Ti3Ru4Pt (Pmmm)

This crystal was built from Ti3Ru4Al (Pmmm) by replacing Al by Pt.

How was it computed?
Our DFT code relaxed the cell in r2SCAN, with our DFT code's soft PAW datasets, plane waves to 500 eV, Gaussian smearing of 0.1 eV. That geometry also served for the hybrid HSE06 (our DFT code). A copy was also relaxed with PBEsol (our DFT code) and the machine-learned potential MACE-MPA-0.

Computing times, on virtual CPUs of a shared AMD EPYC server
Method | k-points | One run
r2SCAN (our DFT code) | 12×8×4 | 79 s on 1 CPU
PBEsol (our DFT code) | 12×8×4 | 49 s on 1 CPU
LAK (VASP) | 12×8×4 | not given
HSE06 (our DFT code) | 10×7×3 | 53 s on 4 CPUs
MACE-MPA-0 | n/a | under 1 s on 1 CPU
One run is the wall time to compute the 8-atom cell from scratch, at fixed geometry with those k-points, plus any analysis of its bands, orbitals and charges, which differs between methods.

A machine-learned potential finds that this structure, once disturbed, distorts and gains at least 26 meV per atom. HSE06 tends to make a metal's bands too wide and its moments too large, so a GGA is often nearer to measurement. The density of states is a broadened average over interpolated bands, and can be 20% or more from the value at the Fermi level itself.

Where are the atoms?
Orthorhombic, Pmmm (No. 47), with a = 3.166 Å, b = 4.278 Å, c = 8.537 Å
Pt 1c (0, 0, 1/2)
Ti 1a (0, 0, 0), 2r (0, 1/2, 0.263)
Ru 1f (1/2, 1/2, 0), 1h (1/2, 1/2, 1/2), 2s (1/2, 0, 0.244)

What does the calculation predict?
Method | Formation energy (eV/atom) | Volume per atom (Å³) | Density of states at E_F (states/eV per atom) | Highest phonon at Γ (cm⁻¹)
r2SCAN | −0.569 | 14.45 | 0.59 | n/a
HSE06 | n/a | n/a | 0.45 | n/a
PBEsol | −0.499 | 14.21 | 0.63 | 286
MACE-MPA-0 | −0.561 | 14.64 | n/a | 273

It has no band gap in r2SCAN. It has none in HSE06 either.

What is known of its stability?
At 0 K, PBEsol finds it unstable against strain.